Relaxed structures: Pb2SnHg2Te5

In Pb2SnHg2Te5, every Hg atom was replaced by Zn or Cd. Each began in the structure of Pb2SnHg2Te5, and the atoms and the lattice relaxed within its symmetry.

Pb2SnHg2Te5 (R3m), unstable to distortion according to a learned potential, relaxed in PBEsol (VASP):
{"group": "R3m", "cell": {"a": 4.412, "c": 53.888}, "sites": [["Hg", "3a", 0, 0, 0.4023], ["Hg", "3a", 0, 0, 0.7958], ["Pb", "3a", 0, 0, 0.1957], ["Pb", "3a", 0, 0, 0.6008], ["Sn", "3a", 0, 0, 0.0045], ["Te", "3a", 0, 0, 0.0989], ["Te", "3a", 0, 0, 0.3044], ["Te", "3a", 0, 0, 0.4946], ["Te", "3a", 0, 0, 0.7037], ["Te", "3a", 0, 0, 0.8993]]}

Pb2SnCd2Te5 (R3m), unstable to distortion according to a learned potential, relaxed in PBEsol (VASP):
{"group": "R3m", "cell": {"a": 4.408, "c": 53.941}, "sites": [["Cd", "3a", 0, 0, 0.2032], ["Cd", "3a", 0, 0, 0.5982], ["Pb", "3a", 0, 0, 0.3989], ["Pb", "3a", 0, 0, 0.8038], ["Sn", "3a", 0, 0, 0.9958], ["Te", "3a", 0, 0, 0.1012], ["Te", "3a", 0, 0, 0.2955], ["Te", "3a", 0, 0, 0.5063], ["Te", "3a", 0, 0, 0.6961], ["Te", "3a", 0, 0, 0.9009]]}
